Relaxed structures: ZrMo2N3

The amount of B in ZrMo2N3 was varied, by putting it in place of one N atom in cells of 36 and 12 atoms. In each cell the atoms and the lattice relaxed.

ZrMo2N3 (P63/mcm), relaxed in r2SCAN:
{"group": "P6_3/mcm", "cell": {"a": 5.073, "c": 5.762}, "sites": [["Mo", "4d", "1/3", "2/3", 0], ["N", "6g", 0, 0.3426, 0.25], ["Zr", "2b", 0, 0, 0]]}

ZrMo2N3 (P63/mcm), relaxed in PBEsol:
{"group": "P6_3/mcm", "cell": {"a": 5.033, "c": 5.731}, "sites": [["Mo", "4d", "1/3", "2/3", 0], ["N", "6g", 0, 0.3446, 0.25], ["Zr", "2b", 0, 0, 0]]}

ZrMo2N3 (P63/mcm), relaxed in r2SCAN+SOC:
{"group": "P6_3/mcm", "cell": {"a": 5.073, "c": 5.762}, "sites": [["Mo", "4d", "1/3", "2/3", 0], ["N", "6g", 0, 0.3425, 0.25], ["Zr", "2b", 0, 0, 0]]}

ZrMo2N3 (P63/mcm), relaxed in HSE06:
{"group": "P6_3/mcm", "cell": {"a": 5.035, "c": 5.729}, "sites": [["Mo", "4d", "1/3", "2/3", 0], ["N", "6g", 0, 0.3427, 0.25], ["Zr", "2b", 0, 0, 0]]}

ZrMo2N3 (P63/mcm), relaxed in HISS:
{"group": "P6_3/mcm", "cell": {"a": 5.024, "c": 5.717}, "sites": [["Mo", "4d", "1/3", "2/3", 0], ["N", "6g", 0, 0.341, 0.25], ["Zr", "2b", 0, 0, 0]]}

B substituting for N in ZrMo2N3 (P63/mcm), 5.56% B, relaxed in r2SCAN:
36
Lattice="2.541 4.4157 -5.7725 2.541 -4.4157 -5.7725 -5.0822 0 -5.7726" pbc="T T T"
Zr 0.001 0 -14.413
N -1.681 -2.895 -12.998
N 0.839 -1.539 -12.981
N -1.747 0 -12.98
B 3.229 0 -12.993
N 0.839 1.539 -12.981
N -1.681 2.895 -12.998
Zr 0.012 0 -11.554
N -0.889 -1.495 -10.138
N 1.75 0 -10.126
N -0.889 1.495 -10.138
Mo 0.032 -2.929 -8.659
Mo -2.523 -1.456 -8.661
Zr -0.001 0 -8.673
Mo -2.523 1.456 -8.661
Mo 0.032 2.929 -8.659
Mo 2.518 -1.461 -8.649
Mo 2.518 1.461 -8.649
N 0.867 -1.488 -7.213
N -1.738 0 -7.218
N 0.867 1.488 -7.213
Mo 0.044 -2.945 -5.767
Mo 2.53 -1.482 -5.778
Mo -2.553 -1.447 -5.78
Zr -0.009 0 -5.779
Mo -2.553 1.447 -5.78
Mo 2.53 1.482 -5.778
Mo 0.044 2.945 -5.767
Zr -5.018 0 -5.735
N 1.748 0 -4.354
N 1.678 -2.905 -4.309
N -0.887 -1.496 -4.315
N -3.324 0 -4.28
N -0.887 1.496 -4.315
N 1.678 2.905 -4.309
Zr 0.063 0 -2.914

B substituting for N in ZrMo2N3 (P63/mcm), 5.56% B, relaxed in PBEsol:
36
Lattice="2.5182 4.3809 -5.7466 2.5182 -4.3809 -5.7466 -5.0376 0 -5.7472" pbc="T T T"
Zr 0.002 0 -14.355
N -1.661 -2.866 -12.932
N 0.84 -1.529 -12.928
N -1.738 0 -12.928
B 3.199 0 -12.929
N 0.84 1.529 -12.928
N -1.661 2.866 -12.932
Zr 0.01 0 -11.503
N -0.885 -1.49 -10.085
N 1.745 0 -10.072
N -0.885 1.49 -10.085
Mo 0.012 -2.901 -8.624
Mo -2.504 -1.455 -8.623
Mo 2.509 -1.455 -8.611
Zr -0.001 0 -8.632
Mo -2.504 1.455 -8.623
Mo 2.509 1.455 -8.611
Mo 0.012 2.901 -8.624
N 0.869 -1.487 -7.185
N -1.733 0 -7.188
N 0.869 1.487 -7.185
Mo -2.516 -1.452 -5.752
Mo 2.514 -1.458 -5.753
Zr -0.008 0 -5.75
Mo -2.516 1.452 -5.752
Mo 2.514 1.458 -5.753
Mo 0.017 -2.904 -5.738
Zr -4.983 0 -5.714
Mo 0.017 2.904 -5.738
N 1.658 -2.872 -4.304
N -0.884 -1.49 -4.288
N -3.284 0 -4.278
N 1.741 0 -4.326
N -0.884 1.49 -4.288
N 1.658 2.872 -4.304
Zr 0.054 0 -2.896

B substituting for N in ZrMo2N3 (P63/mcm), 5.56% B, relaxed in r2SCAN+SOC:
36
Lattice="2.5413 4.4158 -5.7738 2.5413 -4.4158 -5.7738 -5.0836 0 -5.7743" pbc="T T T"
Zr 0 0 -14.415
N -1.682 -2.895 -13.002
N 0.838 -1.539 -12.983
N -1.747 0 -12.982
B 3.228 0 -12.997
N 0.838 1.539 -12.983
N -1.682 2.895 -13.002
Zr 0.012 0 -11.557
N -0.89 -1.494 -10.14
N 1.75 0 -10.129
N -0.89 1.494 -10.14
Mo 0.032 -2.929 -8.662
Mo -2.522 -1.454 -8.663
Mo 2.517 -1.46 -8.651
Zr -0.001 0 -8.674
Mo -2.522 1.454 -8.663
Mo 2.517 1.46 -8.651
Mo 0.032 2.929 -8.662
N 0.866 -1.488 -7.213
N -1.738 0 -7.219
N 0.866 1.488 -7.213
Mo 0.046 -2.945 -5.769
Mo 2.531 -1.483 -5.78
Mo -2.556 -1.447 -5.782
Zr -0.01 0 -5.78
Mo -2.556 1.447 -5.782
Mo 2.531 1.483 -5.78
Mo 0.046 2.945 -5.769
Zr -5.02 0 -5.736
N 1.748 0 -4.355
N 1.678 -2.905 -4.308
N -0.888 -1.497 -4.317
N -3.326 0 -4.281
N -0.888 1.497 -4.317
N 1.678 2.905 -4.308
Zr 0.063 0 -2.915

B substituting for N in ZrMo2N3 (P63/mcm), 5.56% B, relaxed in HSE06:
36
Lattice="2.5225 4.3845 -5.7419 2.5225 -4.3845 -5.7419 -5.0454 0 -5.7421" pbc="T T T"
Zr 0.003 0 -14.336
N -1.671 -2.875 -12.929
N 0.835 -1.527 -12.913
N -1.735 0 -12.914
B 3.196 0 -12.924
N 0.835 1.527 -12.913
N -1.671 2.875 -12.929
Zr 0.013 0 -11.492
N -0.882 -1.486 -10.08
N 1.739 0 -10.071
N -0.882 1.486 -10.08
Mo 0.035 -2.909 -8.617
Mo 2.499 -1.453 -8.601
Mo -2.51 -1.445 -8.613
Zr 0 0 -8.626
Mo -2.51 1.445 -8.613
Mo 2.499 1.453 -8.601
Mo 0.035 2.909 -8.617
N 0.862 -1.479 -7.175
N -1.728 0 -7.179
N 0.862 1.479 -7.175
Mo -2.54 -1.436 -5.75
Zr -0.006 0 -5.751
Mo -2.54 1.436 -5.75
Mo 0.043 -2.927 -5.731
Mo 2.513 -1.468 -5.747
Zr -4.978 0 -5.702
Mo 2.513 1.468 -5.747
Mo 0.043 2.927 -5.731
N 1.668 -2.884 -4.286
N -0.879 -1.487 -4.299
N -3.3 0 -4.262
N 1.733 0 -4.328
N -0.879 1.487 -4.299
N 1.668 2.884 -4.286
Zr 0.064 0 -2.903

B substituting for N in ZrMo2N3 (P63/mcm), 16.7% B, relaxed in r2SCAN:
{"group": "Amm2", "cell": {"a": 5.79, "b": 8.908, "c": 5.122}, "sites": [["B", "2a", 0, 0, 0.6408], ["Mo", "8f", 0.2487, 0.1644, 0.5036], ["N", "2b", 0.5, 0, 0.3491], ["N", "4d", 0, 0.1725, 0.1647], ["N", "4e", 0.5, 0.167, 0.8214], ["Zr", "4c", 0.2534, 0, 0.0118]]}

B substituting for N in ZrMo2N3 (P63/mcm), 16.7% B, relaxed in PBEsol:
{"group": "Amm2", "cell": {"a": 5.768, "b": 8.851, "c": 5.06}, "sites": [["B", "2a", 0, 0, 0.6388], ["Mo", "8f", 0.2494, 0.1671, 0.5029], ["N", "2b", 0.5, 0, 0.3521], ["N", "4d", 0, 0.1728, 0.166], ["N", "4e", 0.5, 0.1677, 0.8215], ["Zr", "4c", 0.2533, 0, 0.0111]]}

B substituting for N in ZrMo2N3 (P63/mcm), 16.7% B, relaxed in r2SCAN+SOC:
{"group": "Amm2", "cell": {"a": 5.79, "b": 8.907, "c": 5.123}, "sites": [["B", "2a", 0, 0, 0.641], ["Mo", "8f", 0.2487, 0.1643, 0.5035], ["N", "2b", 0.5, 0, 0.3489], ["N", "4d", 0, 0.1725, 0.1648], ["N", "4e", 0.5, 0.167, 0.8214], ["Zr", "4c", 0.2534, 0, 0.0118]]}

B substituting for N in ZrMo2N3 (P63/mcm), 16.7% B, relaxed in HSE06:
{"group": "Amm2", "cell": {"a": 5.76, "b": 8.803, "c": 5.112}, "sites": [["B", "2a", 0, 0, 0.6425], ["Mo", "8f", 0.2488, 0.1624, 0.5022], ["N", "2b", 0.5, 0, 0.347], ["N", "4d", 0, 0.1725, 0.1672], ["N", "4e", 0.5, 0.1675, 0.8206], ["Zr", "4c", 0.254, 0, 0.0131]]}

B substituting for N in ZrMo2N3 (P63/mcm), 16.7% B, relaxed in HISS (doubtful: the cells may differ in a second way, such as a distortion that only some of them made, so their differences needn't come from the stated change):
{"group": "Amm2", "cell": {"a": 5.733, "b": 8.75, "c": 5.166}, "sites": [["B", "2b", 0.5, 0, 0.6474], ["Mo", "8f", 0.2521, 0.1557, 0.4994], ["N", "2a", 0, 0, 0.342], ["N", "4d", 0, 0.1684, 0.8201], ["N", "4e", 0.5, 0.1717, 0.1705], ["Zr", "4c", 0.2451, 0, 0.016]]}
